Crystal record: BaCa2Ag2Ga2 (R-3m)

BaCa2Ag2Ga2 was built from BaCa2Zn2Ga2 (R-3m) by replacing Zn by Ag.

How was it computed?
The geometry is from r2SCAN (VASP, 520 eV cutoff) under symmetry constraints. Single-point runs followed with LDA+SOC (GPAW). Values from PBEsol (VASP) and the machine-learned potential PET-OMat-S follow a separate relaxation.

Computing times, on virtual CPUs of a shared Intel Xeon server
Method | k-points | One run
r2SCAN (VASP) | 10×10×10 | not given
r2SCAN (GPAW) | 10×10×10 | 23 min on 8 CPUs
PBEsol (VASP) | 10×10×10 | not given
LDA+SOC (GPAW) | 10×10×10 | 8.6 min on 8 CPUs
rSCAN (VASP) | 10×10×10 | not given
SCAN+rVV10 (VASP) | 10×10×10 | not given
PET-OMat-S | n/a | under 1 s on 1 CPU
One run is the wall time to compute the 7-atom cell from scratch, at fixed geometry with those k-points, plus any analysis of its bands, orbitals and charges, which differs between methods.

The density of states is a broadened average over interpolated bands, and can be 20% or more from the value at the Fermi level itself.

Where are the atoms?
The crystal is trigonal (R-3m). Its primitive cell in JSON:
{"lattice_angstrom": [[-4.6413, 0.0, 0.0], [2.3207, -4.0195, 0.0], [2.3207, 1.3398, 10.7032]], "species": ["Ca", "Ca", "Ag", "Ag", "Ga", "Ga", "Ba"], "fractional": [[0.2525, 0.1262, 0.3787], [0.7475, 0.8738, 0.6213], [0.8182, 0.4091, 0.2273], [0.1818, 0.5909, 0.7727], [0.5085, 0.2542, 0.7627], [0.4915, 0.7458, 0.2373], [0.0, 0.0, 0.0]]}

What does the calculation predict?
Property | Method and value
Formation energy (eV/atom) | r2SCAN gives −0.362, PBEsol gives −0.329, PET-OMat-S gives −0.333
Volume per atom (Å³) | r2SCAN gives 28.53, PBEsol gives 27.44, PET-OMat-S gives 28.91
Bulk modulus (GPa) | PET-OMat-S gives 31
Density of states at E_F (states/eV per atom) | r2SCAN gives 0.75, PBEsol gives 0.83, LDA+SOC gives 0.84

It has no band gap in r2SCAN.

What is known of its stability?
At 0 K, PET-OMat-S finds no imaginary vibration in a supercell of 28 atoms.